Relaxed structures: Na2La2Ti3O10

In Na2La2Ti3O10, every Ti atom was replaced by Si, Zr or Sn. Each began in the structure of Na2La2Ti3O10, and the atoms and the lattice relaxed within its symmetry.

Na2La2Ti3O10 (I4/mmm), unstable to distortion according to a learned potential, relaxed in r2SCAN:
{"group": "I4/mmm", "cell": {"a": 3.843, "c": 28.59}, "sites": [["La", "4e", 0, 0, 0.4246], ["Na", "4e", 0, 0, 0.2886], ["O", "4c", 0, 0.5, 0], ["O", "4e", 0, 0, 0.0674], ["O", "4e", 0, 0, 0.2092], ["O", "8g", 0, 0.5, 0.134], ["Ti", "2a", 0, 0, 0], ["Ti", "4e", 0, 0, 0.1485]]}

Na2La2Ti3O10 (I4/mmm), unstable to distortion according to a learned potential, relaxed in r2SCAN+D3(BJ):
{"group": "I4/mmm", "cell": {"a": 3.831, "c": 28.427}, "sites": [["La", "4e", 0, 0, 0.4245], ["Na", "4e", 0, 0, 0.2889], ["O", "4c", 0, 0.5, 0], ["O", "4e", 0, 0, 0.0677], ["O", "4e", 0, 0, 0.2098], ["O", "8g", 0, 0.5, 0.1343], ["Ti", "2a", 0, 0, 0], ["Ti", "4e", 0, 0, 0.1489]]}

Na2La2Si3O10 (I4/mmm), relaxed in PBEsol:
{"group": "I4/mmm", "cell": {"a": 3.531, "c": 29.148}, "sites": [["La", "4e", 0, 0, 0.4276], ["Na", "4e", 0, 0, 0.2848], ["O", "4c", 0, 0.5, 0], ["O", "4e", 0, 0, 0.0612], ["O", "4e", 0, 0, 0.2062], ["O", "8g", 0, 0.5, 0.1342], ["Si", "2a", 0, 0, 0], ["Si", "4e", 0, 0, 0.1512]]}

Na2La2Si3O10 (I4/mmm), relaxed in r2SCAN+D3(BJ):
{"group": "I4/mmm", "cell": {"a": 3.517, "c": 29.207}, "sites": [["La", "4e", 0, 0, 0.4269], ["Na", "4e", 0, 0, 0.2846], ["O", "4c", 0, 0.5, 0], ["O", "4e", 0, 0, 0.0609], ["O", "4e", 0, 0, 0.2072], ["O", "8g", 0, 0.5, 0.1357], ["Si", "2a", 0, 0, 0], ["Si", "4e", 0, 0, 0.1528]]}

Na2La2Zr3O10 (I4/mmm), unstable to distortion according to a learned potential, relaxed in PBEsol:
{"group": "I4/mmm", "cell": {"a": 4.029, "c": 30.179}, "sites": [["La", "4e", 0, 0, 0.4253], ["Na", "4e", 0, 0, 0.2818], ["O", "4c", 0, 0.5, 0], ["O", "4e", 0, 0, 0.068], ["O", "4e", 0, 0, 0.208], ["O", "8g", 0, 0.5, 0.1268], ["Zr", "2a", 0, 0, 0], ["Zr", "4e", 0, 0, 0.1443]]}

Na2La2Zr3O10 (I4/mmm), unstable to distortion according to a learned potential, relaxed in r2SCAN+D3(BJ):
{"group": "I4/mmm", "cell": {"a": 4.037, "c": 30.177}, "sites": [["La", "4e", 0, 0, 0.4249], ["Na", "4e", 0, 0, 0.282], ["O", "4c", 0, 0.5, 0], ["O", "4e", 0, 0, 0.0682], ["O", "4e", 0, 0, 0.2089], ["O", "8g", 0, 0.5, 0.1279], ["Zr", "2a", 0, 0, 0], ["Zr", "4e", 0, 0, 0.1453]]}

Na2La2Sn3O10 (I4/mmm), unstable to distortion according to a learned potential, relaxed in PBEsol:
{"group": "I4/mmm", "cell": {"a": 3.975, "c": 30.053}, "sites": [["La", "4e", 0, 0, 0.427], ["Na", "4e", 0, 0, 0.2816], ["O", "4c", 0, 0.5, 0], ["O", "4e", 0, 0, 0.0674], ["O", "4e", 0, 0, 0.2082], ["O", "8g", 0, 0.5, 0.1251], ["Sn", "2a", 0, 0, 0], ["Sn", "4e", 0, 0, 0.1439]]}

Na2La2Sn3O10 (I4/mmm), unstable to distortion according to a learned potential, relaxed in r2SCAN+D3(BJ):
{"group": "I4/mmm", "cell": {"a": 3.966, "c": 29.989}, "sites": [["La", "4e", 0, 0, 0.4265], ["Na", "4e", 0, 0, 0.2816], ["O", "4c", 0, 0.5, 0], ["O", "4e", 0, 0, 0.0674], ["O", "4e", 0, 0, 0.2086], ["O", "8g", 0, 0.5, 0.1264], ["Sn", "2a", 0, 0, 0], ["Sn", "4e", 0, 0, 0.1445]]}

Na2La2Zr3O10 (I4/mmm), held on the lattice of Na2La2Ti3O10, relaxed in r2SCAN:
{"group": "I4/mmm", "cell": {"a": 3.843, "c": 28.592}, "sites": [["La", "4e", 0, 0, 0.4242], ["Na", "4e", 0, 0, 0.2883], ["O", "4c", 0, 0.5, 0], ["O", "4e", 0, 0, 0.0707], ["O", "4e", 0, 0, 0.2169], ["O", "8g", 0, 0.5, 0.1316], ["Zr", "2a", 0, 0, 0], ["Zr", "4e", 0, 0, 0.1519]]}

Na2La2Zr3O10 (I4/mmm), held on the lattice of Na2La2Ti3O10, relaxed in PBEsol:
{"group": "I4/mmm", "cell": {"a": 3.827, "c": 28.469}, "sites": [["La", "4e", 0, 0, 0.4248], ["Na", "4e", 0, 0, 0.2883], ["O", "4c", 0, 0.5, 0], ["O", "4e", 0, 0, 0.0706], ["O", "4e", 0, 0, 0.2166], ["O", "8g", 0, 0.5, 0.1306], ["Zr", "2a", 0, 0, 0], ["Zr", "4e", 0, 0, 0.1512]]}

Na2La2Zr3O10 (I4/mmm), held on the lattice of Na2La2Ti3O10, relaxed in r2SCAN+D3(BJ):
{"group": "I4/mmm", "cell": {"a": 3.831, "c": 28.426}, "sites": [["La", "4e", 0, 0, 0.4241], ["Na", "4e", 0, 0, 0.289], ["O", "4c", 0, 0.5, 0], ["O", "4e", 0, 0, 0.0709], ["O", "4e", 0, 0, 0.2176], ["O", "8g", 0, 0.5, 0.1319], ["Zr", "2a", 0, 0, 0], ["Zr", "4e", 0, 0, 0.1523]]}
